Computed properties of Zr4TiIn (P4/mmm)

Zr4TiIn was derived from Zr4TiZn (P4/mmm) by replacing Zn by In.

How was it computed?
r2SCAN: meta-GGA DFT (our DFT code), gave the structure
HSE06: hybrid DFT (our DFT code), relaxed for itself
PBEsol: plane-wave DFT (our DFT code), relaxed for itself

Computing times, on virtual CPUs of a shared Intel Xeon server
Method | k-points | One run
r2SCAN (our DFT code) | 12×12×3 | 2.6 min on 1 CPU
PBEsol (our DFT code) | 12×12×3 | 3 min on 1 CPU
OFR2 (VASP) | 12×12×3 | not given
r2SCAN+SOC (our DFT code) | 12×12×3 | 90 s on 4 CPUs
HSE06 (our DFT code) | 10×10×3 | 2.3 min on 4 CPUs
One run is the wall time to compute the 6-atom cell from scratch, at fixed geometry with those k-points, plus any analysis of its bands, orbitals and charges, which differs between methods.

HSE06 tends to make a metal's bands too wide and its moments too large, so a GGA is often nearer to measurement. The density of states is a broadened average over interpolated bands, and can be 20% or more from the value at the Fermi level itself.

Where are the atoms?
The crystal is tetragonal (P4/mmm). Its primitive cell in extended XYZ format, in Å:
6
Lattice="3.1383 0 0 0 3.1383 0 0 0 13.4105" pbc="T T T"
Ti 0 0 0
In 1.569 1.569 6.705
Zr 0 0 4.414
Zr 0 0 8.996
Zr 1.569 1.569 2.067
Zr 1.569 1.569 11.343

What does the calculation predict?
Property | Method and value
Formation energy (eV/atom) | r2SCAN gives −0.101, HSE06 gives −0.078, PBEsol gives −0.097
Volume per atom (Å³) | r2SCAN gives 22.01, HSE06 gives 22.06, PBEsol gives 21.13
Bulk modulus (GPa) | HSE06 gives 96, PBEsol gives 101
Density of states at E_F (states/eV per atom) | r2SCAN gives 1.15, HSE06 gives 0.87, PBEsol gives 1.16
Shear modulus (GPa) | HSE06 gives 48, PBEsol gives 36
Debye temperature from elasticity (K) | HSE06 gives 319, PBEsol gives 274

It has no band gap in r2SCAN, and the states at the Fermi level are mainly Zr d and Ti d. It has none in HSE06 either.

What is known of its stability?
At 0 K, r2SCAN finds no imaginary vibration at the zone centre, though the machine-learned potential MACE-MPA-0 finds a vibration that is very soft or unstable.